Orthorhombic Ca3MgAsSe2Cl from first principles

Ca3MgAsSe2Cl was built from Ca4AsSe2Cl (I4/mmm) by replacing 25% of the Ca by Mg in an ordered pattern.

Method
We optimised the atoms and lattice with plane-wave HSE06 in our DFT code, keeping the symmetry. For comparison we relaxed it with r2SCAN (our DFT code) and the machine-learned potential PET-OMAD-S.

Computing times, on virtual CPUs of a shared AMD EPYC server
Method | k-points | One run
HSE06 (our DFT code) | 6×6×6 | 57 s on 6 CPUs
r2SCAN (our DFT code) | 6×6×6 | 64 s on 1 CPU
MVS (VASP) | 6×6×6 | not given
PBE0 (our DFT code) | 3×3×3 | 50 s on 1 CPU
PET-OMAD-S | n/a | under 1 s on 1 CPU
One run is the wall time to compute the 8-atom cell from scratch, at fixed geometry with those k-points, plus any analysis of its bands, orbitals and charges, which differs between methods. Semilocal runs correct the energies, forces and stresses of PBE0 (our DFT code) for a coarse k-mesh, and a single run's time leaves them out.

Structure
Orthorhombic, Immm (No. 71), with a = 5.743 Å, b = 5.904 Å, c = 11.734 Å
Cl 2c (0, 0, 1/2)
Mg 2b (1/2, 0, 0)
Ca 2d (0, 1/2, 0), 4i (0, 0, 0.2405)
As 2a (0, 0, 0)
Se 4j (1/2, 0, 0.2403)

Properties
Property | Method and value
Band gap (eV) | HSE06 gives 2.18, r2SCAN gives 1.96
Formation energy (eV/atom) | HSE06 gives −1.787, r2SCAN gives −1.899, PET-OMAD-S gives −1.665
Volume per atom (Å³) | HSE06 gives 24.87, r2SCAN gives 24.74, PET-OMAD-S gives 23.97
Bulk modulus (GPa) | PET-OMAD-S gives 48
Harmonic-mean hole mass (m_e) | r2SCAN gives 0.61
Shear modulus (GPa) | PET-OMAD-S gives 30

In HSE06 the gap is direct. PBE0 typically makes a semiconductor's gap 0.5 eV too wide. The hybrid PBE0 in our DFT code disagrees on the band gap, giving 2.84 eV. WC in the program GPAW disagrees on the band gap, giving 1.35 eV.

Stability
At 0 K, HSE06 finds it unstable, with imaginary vibration at the zone centre (down to 49i cm⁻¹), though PBEsol in our DFT code finds no imaginary vibration at the zone centre. Its HSE06 energy of mixing from Ca4AsSe2Cl and Mg4AsSe2Cl in the I4/mmm structure is +34 meV/atom.